Relaxed structures: Ba2RuIrGa6

In Ba2RuIrGa6, one Ru atom in 4 was replaced by Ni, Pd or Au. All runs used one cell of 40 atoms, in which the atoms and the lattice relaxed.

Ba2RuIrGa6 (Fm-3m), relaxed in r2SCAN:
{"group": "Fm-3m", "cell": {"a": 9.675}, "sites": [["Ba", "8c", 0.25, 0.25, 0.25], ["Ga", "24e", 0, 0, 0.2486], ["Ir", "4b", 0, 0, 0.5], ["Ru", "4a", 0, 0, 0]]}

Ba2RuIrGa6 (Fm-3m), relaxed in HSE06:
{"group": "Fm-3m", "cell": {"a": 9.662}, "sites": [["Ba", "8c", 0.25, 0.25, 0.25], ["Ga", "24e", 0, 0, 0.2484], ["Ir", "4b", 0, 0, 0.5], ["Ru", "4a", 0, 0, 0]]}

Ba2RuIrGa6 (Fm-3m), relaxed in HISS:
{"group": "Fm-3m", "cell": {"a": 9.62}, "sites": [["Ba", "8c", 0.25, 0.25, 0.25], ["Ga", "24e", 0, 0, 0.2483], ["Ir", "4b", 0, 0, 0.5], ["Ru", "4a", 0, 0, 0]]}

Ni substituting for Ru in Ba2RuIrGa6 (Fm-3m), 1 in 4, relaxed in r2SCAN:
{"group": "Pm-3m", "cell": {"a": 9.645}, "sites": [["Ba", "8g", 0.2488, 0.2488, 0.2488], ["Ga", "6e", 0, 0, 0.2415], ["Ga", "6f", 0.2484, 0.5, 0.5], ["Ga", "12h", 0, 0.2508, 0.5], ["Ir", "1b", 0.5, 0.5, 0.5], ["Ir", "3d", 0, 0, 0.5], ["Ni", "1a", 0, 0, 0], ["Ru", "3c", 0, 0.5, 0.5]]}

Ni substituting for Ru in Ba2RuIrGa6 (Fm-3m), 1 in 4, relaxed in PBEsol:
{"group": "Pm-3m", "cell": {"a": 9.576}, "sites": [["Ba", "8g", 0.2493, 0.2493, 0.2493], ["Ga", "6e", 0, 0, 0.2418], ["Ga", "6f", 0.2483, 0.5, 0.5], ["Ga", "12h", 0, 0.2511, 0.5], ["Ir", "1b", 0.5, 0.5, 0.5], ["Ir", "3d", 0, 0, 0.5], ["Ni", "1a", 0, 0, 0], ["Ru", "3c", 0, 0.5, 0.5]]}

Ni substituting for Ru in Ba2RuIrGa6 (Fm-3m), 1 in 4, relaxed in HSE06:
{"group": "Pm-3m", "cell": {"a": 9.631}, "sites": [["Ba", "8g", 0.249, 0.249, 0.249], ["Ga", "6e", 0, 0, 0.2415], ["Ga", "6f", 0.2481, 0.5, 0.5], ["Ga", "12h", 0, 0.251, 0.5], ["Ir", "1b", 0.5, 0.5, 0.5], ["Ir", "3d", 0, 0, 0.5], ["Ni", "1a", 0, 0, 0], ["Ru", "3c", 0, 0.5, 0.5]]}

Ni substituting for Ru in Ba2RuIrGa6 (Fm-3m), 1 in 4, relaxed in HISS:
{"group": "Pm-3m", "cell": {"a": 9.59}, "sites": [["Ba", "8g", 0.2491, 0.2491, 0.2491], ["Ga", "6e", 0, 0, 0.2412], ["Ga", "6f", 0.248, 0.5, 0.5], ["Ga", "12h", 0, 0.251, 0.5], ["Ir", "1b", 0.5, 0.5, 0.5], ["Ir", "3d", 0, 0, 0.5], ["Ni", "1a", 0, 0, 0], ["Ru", "3c", 0, 0.5, 0.5]]}

Pd substituting for Ru in Ba2RuIrGa6 (Fm-3m), 1 in 4, relaxed in r2SCAN:
40
Lattice="-0.1664 -9.6529 0.1583 -9.6512 -0.1663 0.1663 0.1664 0.1583 -9.6529" pbc="T T T"
Ir 0.078 -4.666 -9.568
Pd -0.007 -9.493 -9.488
Ru -4.749 -4.749 -9.484
Ir -4.831 -9.575 -9.406
Ga -5.017 -7.153 -9.222
Ga -7.152 -5.021 -9.233
Ga -0.298 -2.256 -9.182
Ga -2.257 -0.302 -9.184
Ba -2.123 -6.969 -7.362
Ba -6.96 -2.131 -7.355
Ga -0.298 -0.304 -7.23
Ga -5.049 -5.067 -7.088
Ga -4.647 -9.392 -6.984
Ga -9.408 -4.636 -6.98
Ba -7.539 -7.532 -6.8
Ba -2.654 -2.641 -6.845
Ga -2.512 -9.399 -4.851
Ga -4.608 -7.258 -4.896
Ga -7.259 -4.608 -4.878
Ga -9.408 -2.506 -4.85
Ir -0.089 -9.571 -4.662
Ir -4.832 -4.828 -4.659
Ru -0.004 -4.743 -4.743
Ru -4.915 -9.655 -4.579
Ga -0.259 -7.148 -4.465
Ga -7.152 -0.253 -4.465
Ga -2.402 -5.052 -4.434
Ga -5.049 -2.398 -4.419
Ba -7.008 -7.014 -2.472
Ba -2.123 -2.124 -2.517
Ga -0.259 -5.021 -2.338
Ga -5.017 -0.264 -2.333
Ga -4.608 -4.59 -2.228
Ga -9.364 -9.349 -2.085
Ba -2.705 -7.526 -1.96
Ba -7.539 -2.686 -1.954
Ga -7.407 -9.355 -0.131
Ga -9.364 -7.401 -0.137
Ga -2.512 -4.635 -0.087
Ga -4.647 -2.502 -0.094

Pd substituting for Ru in Ba2RuIrGa6 (Fm-3m), 1 in 4, relaxed in PBEsol:
40
Lattice="-0.1409 -9.5915 0.1396 -9.5914 -0.1409 0.1409 0.1409 0.1396 -9.5915" pbc="T T T"
Ir 0.064 -4.654 -9.514
Ir -4.804 -9.521 -9.374
Pd -0.009 -9.451 -9.445
Ru -4.732 -4.725 -9.448
Ga -4.975 -7.112 -9.212
Ga -7.118 -4.969 -9.214
Ga -0.295 -2.258 -9.155
Ga -2.266 -0.288 -9.155
Ba -2.139 -6.945 -7.311
Ba -6.952 -2.134 -7.309
Ga -0.295 -0.288 -7.185
Ga -5.014 -5.009 -7.066
Ga -4.629 -9.357 -6.965
Ga -9.366 -4.62 -6.965
Ba -7.464 -7.455 -6.802
Ba -2.622 -2.614 -6.83
Ga -4.587 -7.206 -4.866
Ga -7.214 -4.58 -4.863
Ga -2.486 -9.358 -4.824
Ga -9.366 -2.478 -4.823
Ir -4.799 -4.791 -4.652
Ru -0.003 -4.724 -4.719
Ru -4.873 -9.587 -4.578
Ir -0.077 -9.52 -4.649
Ga -0.236 -7.111 -4.474
Ga -7.118 -0.229 -4.475
Ga -2.385 -5.007 -4.436
Ga -5.014 -2.377 -4.434
Ba -6.978 -6.973 -2.471
Ba -2.139 -2.133 -2.498
Ga -0.236 -4.969 -2.333
Ga -4.975 -0.231 -2.332
Ga -4.587 -4.577 -2.237
Ga -9.306 -9.297 -2.111
Ba -2.651 -7.454 -1.989
Ba -7.464 -2.641 -1.988
Ga -7.341 -9.298 -0.145
Ga -9.306 -7.332 -0.147
Ga -2.486 -4.619 -0.086
Ga -4.629 -2.478 -0.086

Au substituting for Ru in Ba2RuIrGa6 (Fm-3m), 1 in 4, relaxed in r2SCAN:
40
Lattice="0.271 -9.7086 0.271 -9.6529 0.2719 -0.1558 -0.1558 0.2719 -9.6529" pbc="T T T"
Ir -9.652 -4.722 -9.653
Ru -4.914 -4.397 -9.573
Au -9.597 -0.023 -9.598
Ga -4.7 -2.018 -9.526
Ga -7.271 -4.641 -9.429
Ga -9.318 -7.114 -9.319
Ga -2.438 0.231 -9.145
Ba -7.579 -1.679 -7.58
Ba -2.686 -6.536 -7.332
Ga -9.428 -4.641 -7.272
Ga -4.696 0.237 -7.32
Ga -5.09 -4.267 -7.216
Ba -2.215 -2.437 -6.98
Ga -0.373 -9 -6.855
Ba -6.92 -7.157 -6.921
Ga -7.215 -4.267 -5.091
Ga -5.008 -2.068 -5.009
Ga -2.246 -9.145 -4.909
Ga -0.248 -7.128 -4.934
Ru -9.572 -4.397 -4.915
Ir -4.834 -4.449 -4.835
Ru -4.689 -9.413 -4.69
Ga -9.525 -2.018 -4.702
Ga -7.318 0.237 -4.697
Ir -0.076 0.117 -4.648
Ga -4.299 -6.942 -4.3
Ga -2.373 -4.997 -4.277
Ba -7.331 -6.536 -2.687
Ba -2.634 -1.883 -2.635
Ga -4.276 -4.997 -2.374
Ga -9.144 0.231 -2.439
Ga -0.367 -4.561 -2.312
Ga -4.907 -9.145 -2.247
Ba -6.979 -2.437 -2.216
Ba -1.927 -7.548 -1.928
Ga -6.853 -9 -0.374
Ga -2.311 -4.561 -0.368
Ga -0.345 -2.876 -0.346
Ga -4.932 -7.128 -0.249
Ir -4.647 0.117 -0.077

Au substituting for Ru in Ba2RuIrGa6 (Fm-3m), 1 in 4, relaxed in PBEsol:
40
Lattice="0.2474 -9.6098 0.2474 -9.5846 0.2474 -0.1467 -0.1467 0.2474 -9.5846" pbc="T T T"
Ru -4.883 -4.411 -9.528
Ga -9.36 -7.102 -9.361
Ga -7.241 -4.624 -9.361
Ga -4.638 -2.039 -9.45
Au -9.334 -0.088 -9.335
Ga -2.301 0.211 -9.171
Ba -7.454 -1.778 -7.455
Ba -2.642 -6.53 -7.3
Ga -4.654 0.188 -7.296
Ga -9.359 -4.624 -7.242
Ga -5.067 -4.26 -7.169
Ba -2.208 -2.417 -6.974
Ba -6.936 -7.111 -6.937
Ga -0.373 -8.967 -6.768
Ga -7.168 -4.26 -5.068
Ga -5.001 -2.063 -5.002
Ga -2.266 -9.115 -4.872
Ga -0.201 -7.078 -4.888
Ru -9.527 -4.411 -4.884
Ir -4.776 -4.45 -4.777
Ru -4.689 -9.3 -4.69
Ga -7.295 0.188 -4.655
Ga -9.449 -2.039 -4.639
Ir -0.114 0.111 -4.538
Ga -4.399 -6.891 -4.4
Ga -2.35 -4.851 -4.325
Ba -7.299 -6.53 -2.643
Ba -2.63 -1.874 -2.631
Ga -4.324 -4.851 -2.351
Ga -4.871 -9.115 -2.267
Ga -0.327 -4.504 -2.309
Ga -9.17 0.211 -2.302
Ba -6.973 -2.417 -2.209
Ba -1.98 -7.407 -1.982
Ga -6.767 -8.967 -0.374
Ga -0.383 -2.766 -0.384
Ga -2.308 -4.504 -0.328
Ga -4.887 -7.078 -0.202
Ir -4.537 0.111 -0.115
Ir 0.114 -5.195 0.113

Au substituting for Ru in Ba2RuIrGa6 (Fm-3m), 1 in 4, relaxed in HSE06:
40
Lattice="0.2476 -9.6947 0.2476 -9.6569 0.2479 -0.1515 -0.1515 0.2479 -9.6569" pbc="T T T"
Ru -4.935 -4.408 -9.59
Au -9.556 -0.033 -9.557
Ga -7.292 -4.673 -9.471
Ga -4.695 -2.035 -9.55
Ga -9.326 -7.116 -9.327
Ga -2.423 0.162 -9.186
Ba -7.57 -1.743 -7.571
Ba -2.687 -6.584 -7.33
Ga -9.47 -4.673 -7.293
Ga -4.711 0.217 -7.346
Ga -5.074 -4.302 -7.238
Ba -2.226 -2.452 -6.979
Ga -0.373 -9.028 -6.858
Ba -6.938 -7.166 -6.939
Ga -7.236 -4.302 -5.076
Ga -5.023 -2.09 -5.024
Ga -2.303 -9.177 -4.889
Ga -0.238 -7.1 -4.895
Ir -4.86 -4.468 -4.861
Ru -9.589 -4.408 -4.936
Ru -4.741 -9.428 -4.742
Ga -9.549 -2.035 -4.696
Ga -7.344 0.217 -4.712
Ir 0.142 -9.561 -4.388
Ga -4.328 -6.959 -4.329
Ga -2.393 -5.007 -4.306
Ba -7.329 -6.584 -2.688
Ba -2.657 -1.937 -2.658
Ga -4.305 -5.007 -2.394
Ga -9.185 0.162 -2.425
Ga -4.888 -9.177 -2.304
Ga -0.339 -4.581 -2.339
Ba -6.978 -2.452 -2.227
Ba -1.948 -7.534 -1.949
Ga -6.857 -9.028 -0.374
Ga -0.35 -2.825 -0.352
Ga -2.338 -4.581 -0.34
Ga -4.894 -7.1 -0.239
Ir -4.387 -9.561 0.141
Ir 0.125 -5.229 0.124

Au substituting for Ru in Ba2RuIrGa6 (Fm-3m), 1 in 4, relaxed in HISS:
40
Lattice="0.2614 -9.6607 0.2614 -9.6154 0.2618 -0.156 -0.156 0.2618 -9.6154" pbc="T T T"
Ir -9.628 -4.685 -9.629
Au -9.6 0.011 -9.601
Ru -4.906 -4.358 -9.532
Ga -4.686 -2.002 -9.507
Ga -7.246 -4.644 -9.422
Ga -9.242 -7.056 -9.243
Ga -2.456 0.183 -9.116
Ba -7.566 -1.684 -7.567
Ba -2.678 -6.529 -7.293
Ga -4.689 0.24 -7.303
Ga -9.421 -4.644 -7.247
Ga -5.048 -4.267 -7.196
Ba -6.881 -7.129 -6.882
Ba -2.206 -2.436 -6.936
Ga -0.366 -8.966 -6.839
Ga -7.195 -4.267 -5.049
Ga -4.993 -2.076 -4.994
Ru -4.964 0.262 -4.965
Ga -2.275 -9.12 -4.872
Ga -0.245 -7.063 -4.868
Ru -9.531 -4.358 -4.907
Ir -4.832 -4.44 -4.833
Ga -9.506 -2.002 -4.687
Ga -7.302 0.24 -4.69
Ir 0.169 -9.523 -4.385
Ga -4.28 -6.93 -4.282
Ga -2.371 -5.002 -4.272
Ba -7.292 -6.529 -2.679
Ba -2.637 -1.911 -2.638
Ga -9.115 0.183 -2.457
Ga -4.271 -5.002 -2.372
Ga -4.871 -9.12 -2.276
Ga -0.357 -4.575 -2.319
Ba -6.935 -2.436 -2.207
Ba -1.918 -7.532 -1.919
Ga -6.838 -8.966 -0.368
Ga -2.318 -4.575 -0.358
Ga -0.325 -2.839 -0.327
Ga -4.867 -7.063 -0.246
Ir -4.384 -9.523 0.168
